CaLa2Li3 (P4/mmm)

This crystal was modelled from CaLa2Zn3 (P4/mmm) by replacing Zn by Li.

The geometry is from r2SCAN (our DFT code, 500 eV cutoff) under symmetry constraints. Values from the hybrid HSE06 (our DFT code), PBEsol (our DFT code) and the machine-learned potential SevenNet-0 follow a separate relaxation.

Computing times, on virtual CPUs of a shared Intel Xeon server
Method | k-points | One run
r2SCAN (our DFT code) | 9×9×3 | 50 s on 1 CPU
PBEsol (our DFT code) | 9×9×3 | 30 s on 1 CPU
r2SCAN+SOC (our DFT code) | 9×9×3 | 61 s on 1 CPU
HSE06 (our DFT code) | 7×7×3 | 59 s on 2 CPUs
HISS (our DFT code) | 7×7×3 | 84 s on 2 CPUs
SevenNet-0 | n/a | under 1 s on 1 CPU
One run is the wall time to compute the 6-atom cell from scratch, at fixed geometry with those k-points, plus any analysis of its bands, orbitals and charges, which differs between methods.

A machine-learned potential finds that this structure, once disturbed, distorts and gains at least 8 meV per atom. HSE06 tends to make a metal's bands too wide and its moments too large, so a GGA is often nearer to measurement. The density of states is a broadened average over interpolated bands, and can be 20% or more from the value at the Fermi level itself.

data_CaLa2Li3
_symmetry_space_group_name_H-M 'P4/mmm'
_symmetry_Int_Tables_number 123
_cell_length_a 3.852
_cell_length_b 3.852
_cell_length_c 12.313
_cell_angle_alpha 90
_cell_angle_beta 90
_cell_angle_gamma 90
loop_
_atom_site_label
_atom_site_fract_x
_atom_site_fract_y
_atom_site_fract_z
Ca1 0 0 0
Li1 0.5 0.5 0.5
Li2 0.5 0.5 0.167
La1 0 0 0.3367

Property | r2SCAN | HSE06 | PBEsol | SevenNet-0
Formation energy (eV/atom) | 0.095 | 0.076 | 0.126 | 0.113
Volume per atom (Å³) | 30.45 | 30.87 | 28.50 | 29.02
Bulk modulus (GPa) | n/a | 20 | 21 | 24
Density of states at E_F (states/eV per atom) | 1.23 | 0.96 | 1.27 | n/a
Shear modulus (GPa) | n/a | n/a | 12 | 10
Debye temperature from elasticity (K) | n/a | n/a | 210 | 194
Highest phonon at Γ (cm⁻¹) | 301 | 301 | 300 | 261

It has no band gap in r2SCAN, and the states at the Fermi level are mainly La d. It has none in HSE06 or HISS either. LDA in the program GPAW has no result, as it didn't converge within the allowed steps.

At 0 K, r2SCAN finds no imaginary vibration at the zone centre. In r2SCAN it is unstable against its elements.